Relaxed structures: K4NaCl5

Biaxial strain was applied to K4NaCl5 in the (001) plane. Positive strain is tensile. Indices refer to the conventional cell of the ordered crystal (C2/m). On the cubic axes of the simpler crystal in which Na and K aren't told apart, (001) is of the type {311}. The atoms and the rest of the lattice relaxed, so that the only stress is the imposed one.

K4NaCl5 (C2/m), -2% biaxial strain in the (001) plane, relaxed in PBE (GPAW):
{"group": "C2/m", "cell": {"a": 14.319, "b": 4.303, "c": 10.944, "beta": 119.38}, "sites": [["Cl", "2c", 0, 0, 0.5], ["Cl", "4i", 0.0897, 0.5, 0.9094], ["Cl", "4i", 0.1958, 0, 0.2868], ["K", "4i", 0.1029, 0.5, 0.3987], ["K", "4i", 0.197, 0, 0.8062], ["Na", "2a", 0, 0, 0]]}

K4NaCl5 (C2/m), -1% biaxial strain in the (001) plane, relaxed in PBE (GPAW):
{"group": "C2/m", "cell": {"a": 14.465, "b": 4.347, "c": 10.87, "beta": 119.44}, "sites": [["Cl", "2c", 0, 0, 0.5], ["Cl", "4i", 0.09, 0.5, 0.9091], ["Cl", "4i", 0.1954, 0, 0.2865], ["K", "4i", 0.1028, 0.5, 0.3987], ["K", "4i", 0.1973, 0, 0.8061], ["Na", "2a", 0, 0, 0]]}

K4NaCl5 (C2/m), +1% biaxial strain in the (001) plane, relaxed in PBE (GPAW):
{"group": "C2/m", "cell": {"a": 14.757, "b": 4.435, "c": 10.739, "beta": 119.64}, "sites": [["Cl", "2c", 0, 0, 0.5], ["Cl", "4i", 0.0907, 0.5, 0.9085], ["Cl", "4i", 0.1945, 0, 0.2859], ["K", "4i", 0.1026, 0.5, 0.3986], ["K", "4i", 0.1979, 0, 0.8058], ["Na", "2a", 0, 0, 0]]}

K4NaCl5 (C2/m), +2% biaxial strain in the (001) plane, relaxed in PBE (GPAW):
{"group": "C2/m", "cell": {"a": 14.904, "b": 4.479, "c": 10.681, "beta": 119.79}, "sites": [["Cl", "2c", 0, 0, 0.5], ["Cl", "4i", 0.091, 0.5, 0.9081], ["Cl", "4i", 0.194, 0, 0.2856], ["K", "4i", 0.1025, 0.5, 0.3986], ["K", "4i", 0.1981, 0, 0.8057], ["Na", "2a", 0, 0, 0]]}

K4NaCl5 (C2/m), +2% biaxial strain in the (001) plane, other dimensions held, relaxed in PBE (GPAW):
{"group": "C2/m", "cell": {"a": 14.903, "b": 4.479, "c": 10.855, "beta": 120.01}, "sites": [["Cl", "2c", 0, 0, 0.5], ["Cl", "4i", 0.0912, 0.5, 0.9082], ["Cl", "4i", 0.1941, 0, 0.2862], ["K", "4i", 0.1021, 0.5, 0.3981], ["K", "4i", 0.1985, 0, 0.8054], ["Na", "2a", 0, 0, 0]]}
